Computed properties of Sr3HfRu2O9 (P-3m1)

This crystal was built from Sr3HfFe2O9 (P-3m1) by replacing Fe by Ru.

Method
r2SCAN: meta-GGA DFT (VASP), gave the structure
PBEsol: plane-wave DFT (GPAW), relaxed for itself
SevenNet-0: machine-learned potential, relaxed for itself

Computing times, on virtual CPUs of a shared Intel Xeon server
Method | k-points | One run
r2SCAN (VASP) | 7×7×5 | not given
PBEsol (GPAW) | 7×7×5 | 5.1 min on 8 CPUs
SCAN+rVV10 (VASP) | 7×7×5 | not given
HSE06 (VASP) | 4×4×3 | not given
SevenNet-0 | n/a | under 1 s on 1 CPU
PBEsol+DMFT (w2dynamics) | 8×8×6 | not given
One run is the wall time to compute the 15-atom cell from scratch, at fixed geometry with those k-points, plus any analysis of its bands, orbitals and charges, which differs between methods. DMFT's k-points and times are for primitive cells, which can have fewer atoms, and one run covers its bands and all the iterations of its loop.

A machine-learned potential finds that this structure, once disturbed, distorts and gains at least 8 meV per atom. The density of states is a broadened average over interpolated bands, and can be 20% or more from the value at the Fermi level itself. Bulk Sr3HfRu2O9 was computed with parallel spins. At its relaxed geometry under PBEsol, one antiparallel start ends about 130 meV per magnetic atom higher, and no other order was tried.

Structure
data_Sr3HfRu2O9
_symmetry_space_group_name_H-M 'P-3m1'
_symmetry_Int_Tables_number 164
_cell_length_a 5.639
_cell_length_b 5.639
_cell_length_c 6.915
_cell_angle_alpha 90
_cell_angle_beta 90
_cell_angle_gamma 120
loop_
_atom_site_label
_atom_site_fract_x
_atom_site_fract_y
_atom_site_fract_z
O1 0 0.5 0
O2 0.3391 0.1696 0.3287
Ru1 0.6667 0.3333 0.1615
Sr1 0 0 0
Sr2 0.3333 0.6667 0.326
Hf1 0 0 0.5

Properties
Property | Method and value
Formation energy (eV/atom) | r2SCAN gives −2.640, PBEsol gives −2.383
Spin moment per atom (μB) | r2SCAN gives 0.27, PBEsol gives 0.26
Volume per atom (Å³) | r2SCAN gives 12.69, PBEsol gives 12.53, SevenNet-0 gives 13.07
Density of states within 0.4 eV of E_F (states/eV per atom) | r2SCAN gives 0.15, PBEsol gives 0.34

It has no band gap in r2SCAN, and the states at the Fermi level are mainly Ru d and O p. Dynamical mean-field theory (PBEsol+DMFT in w2dynamics; U = 4.8 eV and J = 0.62 eV on Ru d; a static U of 8 eV on O p) describes the paramagnet at 600 K. Such results depend on U and J, and some true Mott insulators stay metals. The paramagnet is a metal whose quasiparticles are damped, so its mass enhancement is rough. It has a mass enhancement of 3.0 and unscreened d moments of up to 1.4 μB.

Stability
At 0 K, SevenNet-0 finds it unstable, with imaginary vibration at the zone centre (down to 108i cm⁻¹).